Computed properties of Ir3Te2 (R32)

This crystal was derived from Pt3Te2 (R32) by replacing Pt by Ir.

The geometry is from r2SCAN (VASP, 450 eV cutoff) under symmetry constraints. Single-point runs followed with the hybrid HSE06 (VASP) and RPA@r2SCAN (VASP). Values from PBEsol (VASP) follow a separate relaxation.

Computing times, on virtual CPUs of a shared Intel Xeon server
Method | k-points | One run
r2SCAN (VASP) | 8×8×8 | not given
r2SCAN (GPAW) | 8×8×8 | 3.3 min on 6 CPUs
PBEsol (VASP) | 8×8×8 | not given
SCAN (VASP) | 8×8×8 | not given
mBEEF (VASP) | 8×8×8 | not given
HSE06 (VASP) | 8×8×8 | not given
HSEsol (VASP) | 8×8×8 | not given
RPA@r2SCAN (VASP) | n/a | not given
One run is the wall time to compute the 5-atom cell from scratch, at fixed geometry with those k-points, plus any analysis of its bands, orbitals and charges, which differs between methods. HSE06 (VASP) takes its exact exchange from every second k-point along each axis. HSEsol (VASP) takes its exact exchange from every second k-point along each axis. The RPA's time for a cell covers about twenty starts of its program, on the primitive cell and several k-meshes, which count as one run.

The RPA's numerical error is about 5 meV per atom in a crystal with a clear gap and 15 in one without, or at times three times that, so it doesn't resolve smaller differences. HSE06 tends to make a metal's bands too wide and its moments too large, so a GGA is often nearer to measurement. The density of states is a broadened average over interpolated bands, and can be 20% or more from the value at the Fermi level itself.

The crystal is trigonal (R32). Its primitive cell in POSCAR format:
Ir3Te2
1.0
0.074 -3.2675 3.3054
-4.6483 -0.0309 0
0.074 -3.2675 -3.3054
Te Ir
2 3
Direct
0.2712 0.2712 0.2712
0.7288 0.7288 0.7288
0.2457 0.7543 0
0 0.2457 0.7543
0.7543 0 0.2457

At 0 K, PBEsol finds no imaginary vibration at the zone centre. In r2SCAN it is unstable against its elements.

Property | Method and value
Formation energy (eV/atom) | r2SCAN gives 0.152, PBEsol gives 0.219, RPA@r2SCAN gives 0.221
Volume per atom (Å³) | r2SCAN gives 20.08, PBEsol gives 19.69
Density of states at E_F (states/eV per atom) | r2SCAN gives 0.66, HSE06 gives 0.45, PBEsol gives 0.76
Highest phonon at Γ (cm⁻¹) | PBEsol gives 206

It has no band gap in r2SCAN, and the states at the Fermi level are mainly Ir d. It has none in HSE06 or HSEsol either. Local-orbital LDA in the program SIESTA disagrees on the formation energy, giving 0.470 eV/atom.